Y6Rh5Ga (Immm)

The starting structure is a calculated one from the Alexandria database (agm006078237).

Method
We optimised the atoms and lattice with plane-wave r2SCAN in our DFT code, keeping the symmetry. We then ran the hybrid HSE06 (our DFT code) on the result. For comparison we relaxed it with PBEsol (our DFT code) and the machine-learned potential MACE-MPA-0.

Computing times, on virtual CPUs of a shared AMD EPYC server
Method | k-points | One run
r2SCAN (our DFT code) | 7×7×7 | 2.1 min on 1 CPU
r2SCAN (VASP) | 7×7×7 | not given
PBEsol (our DFT code) | 7×7×7 | 80 s on 1 CPU
r2SCAN+rVV10 (our DFT code) | 7×7×7 | 60 s on 2 CPUs
HISS (our DFT code) | 7×7×7 | 2.9 min on 16 CPUs
HSE06 (our DFT code) | 7×7×7 | 2.3 min on 16 CPUs
MACE-MPA-0 | n/a | under 1 s on 1 CPU
One run is the wall time to compute the 12-atom cell from scratch, at fixed geometry with those k-points, plus any analysis of its bands, orbitals and charges, which differs between methods.

HSE06 tends to make a metal's bands too wide and its moments too large, so a GGA is often nearer to measurement. The density of states is a broadened average over interpolated bands, and can be 20% or more from the value at the Fermi level itself.

Structure
The crystal is orthorhombic, Immm (No. 71), with a = 4.855 Å, b = 6.903 Å, c = 14.630 Å. Its sites are Ga 2c (0, 0, 1/2); Y 4g (0, 0.242, 0), 8l (0, 0.254, 0.3307); Rh 2b (1/2, 0, 0), 4i (0, 0, 0.1677), 4j (0, 1/2, 0.1652).

Stability
At 0 K, PBEsol finds no imaginary vibration at the zone centre.

Properties
Property | Method and value
Formation energy (eV/atom) | r2SCAN gives −0.832, PBEsol gives −0.753, MACE-MPA-0 gives −0.796
Volume per atom (Å³) | r2SCAN gives 20.43, PBEsol gives 19.83, MACE-MPA-0 gives 20.85
Bulk modulus (GPa) | PBEsol gives 111, MACE-MPA-0 gives 95
Density of states within 0.4 eV of E_F (states/eV per atom) | r2SCAN gives 0.52, HSE06 gives 0.44, PBEsol gives 0.55
Shear modulus (GPa) | PBEsol gives 38, MACE-MPA-0 gives 35
Debye temperature from elasticity (K) | PBEsol gives 272, MACE-MPA-0 gives 264
Highest phonon at Γ (cm⁻¹) | PBEsol gives 210, MACE-MPA-0 gives 174

It has no band gap in r2SCAN, and the states at the Fermi level are mainly Y d and Rh d. It has none in HISS or HSE06 either.